Relaxed structures: SrAgCu

Films of SrAgCu with (11-20) faces were cut to different thicknesses. Each has the bulk's composition, and bare surfaces. The in-plane lattice was held at the bulk's, and all atoms relaxed.

SrAgCu (P-6m2), relaxed in PBEsol:
{"group": "P-6m2", "cell": {"a": 4.472, "c": 4.064}, "sites": [["Ag", "1d", "1/3", "2/3", 0.5], ["Cu", "1b", 0, 0, 0.5], ["Sr", "1e", "2/3", "1/3", 0]]}

The (11-20) surface of SrAgCu (P-6m2), 6.7 Å film, relaxed in r2SCAN:
9
Lattice="4.1513 0 0 0 7.8077 0 0 0 17.4667" pbc="T T F"
Ag 2.076 6.534 6.525
Cu 2.076 1.276 6.599
Sr 0 3.891 6.58
Ag 2.076 2.634 8.733
Cu 2.076 5.206 8.733
Sr 0 7.798 8.733
Cu 2.076 1.276 10.868
Sr 0 3.891 10.887
Ag 2.076 6.534 10.941

The (11-20) surface of SrAgCu (P-6m2), 6.7 Å film, relaxed in PBEsol:
9
Lattice="4.0637 0 0 0 7.7457 0 0 0 17.4667" pbc="T T F"
Ag 2.032 6.478 6.532
Cu 2.032 1.267 6.606
Sr 0 3.862 6.602
Ag 2.032 2.611 8.733
Cu 2.032 5.169 8.733
Sr 0 7.735 8.733
Cu 2.032 1.267 10.861
Sr 0 3.862 10.864
Ag 2.032 6.478 10.935

The (11-20) surface of SrAgCu (P-6m2), 8.9 Å film, relaxed in r2SCAN:
12
Lattice="4.1513 0 0 0 7.8077 0 0 0 19.7001" pbc="T T F"
Ag 2.076 6.537 6.445
Cu 2.076 1.307 6.561
Sr 0 3.875 6.605
Cu 2.076 5.203 8.681
Sr 0 7.801 8.665
Ag 2.076 2.603 8.787
Ag 2.076 6.507 10.913
Cu 2.076 1.299 11.019
Sr 0 3.897 11.035
Cu 2.076 5.211 13.139
Sr 0 7.779 13.095
Ag 2.076 2.634 13.255

The (11-20) surface of SrAgCu (P-6m2), 8.9 Å film, relaxed in PBEsol:
12
Lattice="4.0637 0 0 0 7.7457 0 0 0 19.7001" pbc="T T F"
Ag 2.032 6.483 6.466
Cu 2.032 1.295 6.588
Sr 0 3.846 6.641
Cu 2.032 5.162 8.686
Sr 0 7.74 8.668
Ag 2.032 2.584 8.797
Ag 2.032 6.457 10.903
Cu 2.032 1.289 11.014
Sr 0 3.867 11.032
Cu 2.032 5.168 13.112
Sr 0 7.719 13.059
Ag 2.032 2.611 13.234

The (11-20) surface of SrAgCu (P-6m2), 11.2 Å film, relaxed in r2SCAN:
15
Lattice="4.1513 0 0 0 7.8077 0 0 0 21.9334" pbc="T T F"
Ag 2.076 6.539 6.459
Cu 2.076 1.29 6.571
Sr 0 3.882 6.618
Cu 2.076 5.213 8.685
Sr 0 7.796 8.662
Ag 2.076 2.615 8.752
Cu 2.076 1.272 10.967
Sr 0 3.92 10.967
Ag 2.076 6.503 10.967
Ag 2.076 2.615 13.182
Cu 2.076 5.213 13.248
Sr 0 7.796 13.271
Sr 0 3.882 15.316
Cu 2.076 1.29 15.362
Ag 2.076 6.539 15.474

The (11-20) surface of SrAgCu (P-6m2), 11.2 Å film, relaxed in PBEsol:
15
Lattice="4.0637 0 0 0 7.7457 0 0 0 21.9334" pbc="T T F"
Ag 2.032 6.483 6.487
Cu 2.032 1.279 6.6
Sr 0 3.853 6.657
Cu 2.032 5.174 8.704
Sr 0 7.734 8.679
Ag 2.032 2.594 8.769
Cu 2.032 1.263 10.967
Sr 0 3.889 10.967
Ag 2.032 6.451 10.967
Ag 2.032 2.594 13.164
Cu 2.032 5.174 13.23
Sr 0 7.734 13.254
Cu 2.032 1.279 15.334
Sr 0 3.853 15.277
Ag 2.032 6.483 15.446

The (11-20) surface of SrAgCu (P-6m2), 13.4 Å film, relaxed in r2SCAN:
18
Lattice="4.1513 0 0 0 7.8077 0 0 0 24.1668" pbc="T T F"
Ag 2.076 6.535 6.437
Cu 2.076 1.292 6.543
Sr 0 3.879 6.583
Ag 2.076 2.611 8.733
Cu 2.076 5.21 8.665
Sr 0 7.796 8.653
Ag 2.076 6.505 10.928
Cu 2.076 1.301 10.963
Sr 0 3.91 10.953
Sr 0 0.006 13.213
Ag 2.076 2.601 13.238
Cu 2.076 5.205 13.204
Ag 2.076 6.515 15.434
Cu 2.076 1.306 15.502
Sr 0 3.893 15.514
Cu 2.076 5.196 17.623
Sr 0 7.783 17.584
Ag 2.076 2.631 17.73

The (11-20) surface of SrAgCu (P-6m2), 13.4 Å film, relaxed in PBEsol:
18
Lattice="4.0637 0 0 0 7.7457 0 0 0 24.1668" pbc="T T F"
Ag 2.032 6.48 6.476
Cu 2.032 1.282 6.583
Sr 0 3.851 6.633
Cu 2.032 5.17 8.692
Sr 0 7.735 8.682
Ag 2.032 2.589 8.761
Ag 2.032 6.452 10.938
Cu 2.032 1.292 10.975
Sr 0 3.879 10.966
Sr 0 0.006 13.2
Ag 2.032 2.579 13.229
Cu 2.032 5.165 13.192
Ag 2.032 6.462 15.406
Cu 2.032 1.297 15.475
Sr 0 3.862 15.484
Sr 0 7.723 17.534
Cu 2.032 5.155 17.583
Ag 2.032 2.607 17.691
